BaSrCu2Ge4 (C2/m)

This crystal was built from BaCuGe2 (Cmcm) by making a 2 + 2 superlattice of Ba and Sr (001) planes (on the ordered crystal's own axes).

How was it computed?
r2SCAN: meta-GGA DFT (VASP), gave the structure
PBEsol: plane-wave DFT (VASP), relaxed for itself
PET-MAD-S 1.6: machine-learned potential, relaxed for itself

Computing times, on virtual CPUs of a shared Intel Xeon server
Method | k-points | One run
r2SCAN (VASP) | 7×4×7 | 14 min on 16 CPUs
PBEsol (VASP) | 7×4×7 | 6.3 min on 16 CPUs
PET-MAD-S 1.6 | n/a | under 1 s on 1 CPU
One run is the wall time to compute the 16-atom cell from scratch, at fixed geometry with those k-points, plus any analysis of its bands, orbitals and charges, which differs between methods.

The density of states is a broadened average over interpolated bands, and can be 20% or more from the value at the Fermi level itself.

What does the calculation predict?
Property | r2SCAN | PBEsol | PET-MAD-S 1.6
Formation energy (eV/atom) | −0.440 | −0.447 | −0.456
Volume per atom (Å³) | 21.71 | 21.06 | 21.57
Bulk modulus (GPa) | n/a | n/a | 66
Density of states within 0.4 eV of E_F (states/eV per atom) | 0.37 | 0.39 | n/a

It has no band gap in r2SCAN, and the states at the Fermi level are mainly Ge p and Cu d.

What is known of its stability?
At 0 K, PET-MAD-S 1.6 finds no imaginary vibration in a supercell of 64 atoms.

Where are the atoms?
data_BaSrCu2Ge4
_symmetry_space_group_name_H-M 'C2/m'
_symmetry_Int_Tables_number 12
_cell_length_a 17.977
_cell_length_b 4.558
_cell_length_c 8.477
_cell_angle_alpha 90
_cell_angle_beta 90.02
_cell_angle_gamma 90
loop_
_atom_site_label
_atom_site_fract_x
_atom_site_fract_y
_atom_site_fract_z
Cu1 0.3233 0 0.379
Cu2 0.6805 0 0.129
Ge1 0.4613 0 0.3786
Ge2 0.5406 0 0.1299
Ge3 0.2494 0 0.6213
Ge4 0.2504 0 0.1292
Sr1 0.1078 0 0.3737
Ba1 0.107 0 0.8765